Relaxed structures: CdZnSSe

Films of CdZnSSe were cut with (100) or (110) faces. Each has the bulk's composition, and bare surfaces. Indices refer to the conventional cell of the ordered crystal (Pmn21). The in-plane lattice was held at the bulk's, and all atoms relaxed.

The (100) surface of CdZnSSe (Pmn21), 14.2 Å film, relaxed in HSE06:
28
Lattice="7.0873 0 0 0 6.6904 0 0 0 25.133" pbc="T T F"
Se 3.914 2.407 6.327
S 6.476 5.979 6.269
Cd 6.12 3.615 6.822
Zn 4.518 0.187 6.929
Cd 0.594 0.017 8.357
S 0.658 2.576 8.445
Zn 2.926 3.209 8.414
Se 3.062 5.723 8.506
Se 4.031 2.385 10.511
Cd 6.507 3.36 10.536
S 6.436 5.912 10.482
Zn 4.191 6.589 10.55
S 0.691 2.548 12.567
Zn 2.932 3.236 12.567
Se 3.062 5.72 12.567
Cd 0.586 6.688 12.567
Se 4.031 2.385 14.622
Cd 6.507 3.36 14.597
Zn 4.191 6.589 14.583
S 6.436 5.912 14.651
Se 3.062 5.723 16.627
S 0.658 2.576 16.688
Zn 2.926 3.209 16.719
Cd 0.594 0.017 16.776
Zn 4.518 0.187 18.204
Cd 6.12 3.615 18.311
Se 3.914 2.407 18.806
S 6.476 5.979 18.865

The (100) surface of CdZnSSe (Pmn21), 14.2 Å film, relaxed in PBEsol:
28
Lattice="7.0073 0 0 0 6.6198 0 0 0 25.133" pbc="T T F"
S 6.411 5.922 6.318
Se 3.859 2.377 6.394
Cd 6.033 3.592 6.93
Zn 4.485 0.191 7.023
Cd 0.578 0.017 8.407
S 0.665 2.548 8.497
Zn 2.906 3.174 8.469
Se 3.023 5.655 8.558
Se 3.981 2.352 10.539
S 6.357 5.85 10.506
Cd 6.431 3.323 10.558
Zn 4.14 6.517 10.571
S 0.688 2.521 12.567
Zn 2.899 3.203 12.567
Se 3.031 5.655 12.567
Cd 0.582 6.618 12.567
Se 3.981 2.352 14.594
Cd 6.431 3.323 14.575
S 6.357 5.85 14.627
Zn 4.14 6.517 14.562
S 0.665 2.548 16.636
Se 3.023 5.655 16.575
Cd 0.578 0.017 16.726
Zn 2.906 3.174 16.664
Zn 4.485 0.191 18.11
Cd 6.033 3.592 18.203
Se 3.859 2.377 18.739
S 6.411 5.922 18.815

The (100) surface of CdZnSSe (Pmn21), 14.2 Å film, relaxed in r2SCAN:
28
Lattice="7.0652 0 0 0 6.6671 0 0 0 25.133" pbc="T T F"
S 6.452 5.969 6.277
Se 3.891 2.387 6.365
Cd 6.087 3.612 6.863
Zn 4.515 0.189 6.976
Cd 0.596 0.017 8.369
Zn 2.922 3.196 8.441
S 0.668 2.573 8.464
Se 3.059 5.694 8.528
Se 4.01 2.367 10.525
Cd 6.48 3.347 10.545
S 6.408 5.898 10.488
Zn 4.176 6.565 10.559
S 0.699 2.543 12.567
Zn 2.924 3.225 12.567
Se 3.063 5.692 12.567
Cd 0.591 6.663 12.567
Se 4.01 2.367 14.608
Cd 6.48 3.347 14.588
S 6.408 5.898 14.645
Zn 4.176 6.565 14.574
Se 3.059 5.694 16.605
S 0.668 2.573 16.669
Zn 2.922 3.196 16.692
Cd 0.596 0.017 16.764
Zn 4.515 0.189 18.158
Cd 6.087 3.612 18.27
Se 3.891 2.387 18.768
S 6.452 5.969 18.856

The (110) surface of CdZnSSe (Pmn21), 14.0 Å film, relaxed in HSE06:
32
Lattice="6.6904 0 0 0 8.1848 0 0 0 24.7837" pbc="T T F"
S 2.685 1.427 6.323
Se 2.468 5.723 6.292
Cd 0.36 1.496 6.979
Zn 0.275 5.607 7.098
Cd 3.312 3.557 7.51
Zn 3.175 7.705 7.537
S 5.91 3.636 7.633
Se 5.72 7.582 7.769
Se 2.377 7.764 9.941
S 2.552 3.492 9.998
Cd 0.006 3.569 10.095
Zn 6.591 7.641 10.117
Zn 3.219 1.57 11.146
Cd 3.331 5.611 11.154
S 5.884 5.697 11.204
Se 5.705 1.44 11.3
Se 2.359 1.624 13.484
Zn 6.564 1.494 13.638
S 2.539 5.552 13.58
Cd 6.676 5.638 13.63
Zn 3.246 3.608 14.667
Cd 3.351 7.68 14.689
Se 5.722 3.485 14.842
S 5.897 7.757 14.785
Se 2.375 3.667 17.015
Zn 6.52 3.544 17.247
S 2.565 7.613 17.15
Cd 6.657 7.692 17.274
Zn 3.62 5.642 17.686
Cd 3.705 1.568 17.805
S 6.031 1.637 18.461
Se 5.813 5.526 18.491

The (110) surface of CdZnSSe (Pmn21), 14.0 Å film, relaxed in PBEsol:
32
Lattice="6.6198 0 0 0 8.0906 0 0 0 24.7837" pbc="T T F"
S 2.676 1.405 6.369
Se 2.446 5.666 6.352
Cd 0.382 1.478 7.087
Zn 0.286 5.544 7.192
Cd 3.266 3.515 7.574
Zn 3.132 7.621 7.605
S 5.837 3.598 7.682
Se 5.644 7.492 7.83
S 2.525 3.447 10.028
Se 2.346 7.681 9.969
Cd 0.002 3.529 10.115
Zn 6.518 7.554 10.139
Zn 3.185 1.552 11.165
Cd 3.298 5.549 11.166
S 5.823 5.636 11.218
Se 5.638 1.42 11.315
Se 2.329 1.609 13.469
Zn 6.495 1.477 13.618
S 2.513 5.483 13.566
Cd 6.608 5.57 13.618
Zn 3.208 3.565 14.645
Cd 3.312 7.591 14.669
Se 5.656 3.438 14.815
S 5.835 7.673 14.755
Se 2.334 3.628 16.954
S 2.527 7.522 17.102
Zn 6.442 3.498 17.179
Cd 6.576 7.605 17.21
Zn 3.596 5.576 17.591
Cd 3.692 1.551 17.697
S 5.986 1.624 18.415
Se 5.756 5.454 18.432

The (110) surface of CdZnSSe (Pmn21), 14.0 Å film, relaxed in r2SCAN:
32
Lattice="6.6671 0 0 0 8.1554 0 0 0 24.7837" pbc="T T F"
S 2.695 1.413 6.335
Se 2.452 5.716 6.326
Cd 0.376 1.485 7.022
Zn 0.279 5.591 7.147
Cd 3.295 3.545 7.531
S 5.89 3.63 7.642
Zn 3.163 7.683 7.565
Se 5.69 7.55 7.797
Se 2.36 7.749 9.95
S 2.546 3.47 10.013
Cd 0.001 3.552 10.103
Zn 6.566 7.617 10.125
Zn 3.206 1.564 11.157
Cd 3.319 5.597 11.153
S 5.868 5.686 11.206
Se 5.675 1.427 11.308
Se 2.342 1.626 13.476
Zn 6.54 1.49 13.627
S 2.535 5.523 13.578
Cd 6.652 5.611 13.631
Zn 3.232 3.592 14.659
Cd 3.334 7.656 14.681
Se 5.693 3.459 14.834
S 5.88 7.739 14.77
Se 2.356 3.659 16.987
S 2.557 7.578 17.142
Zn 6.497 3.526 17.219
Cd 6.629 7.664 17.252
Zn 3.612 5.617 17.636
Cd 3.71 1.568 17.762
S 6.029 1.64 18.449
Se 5.785 5.493 18.458
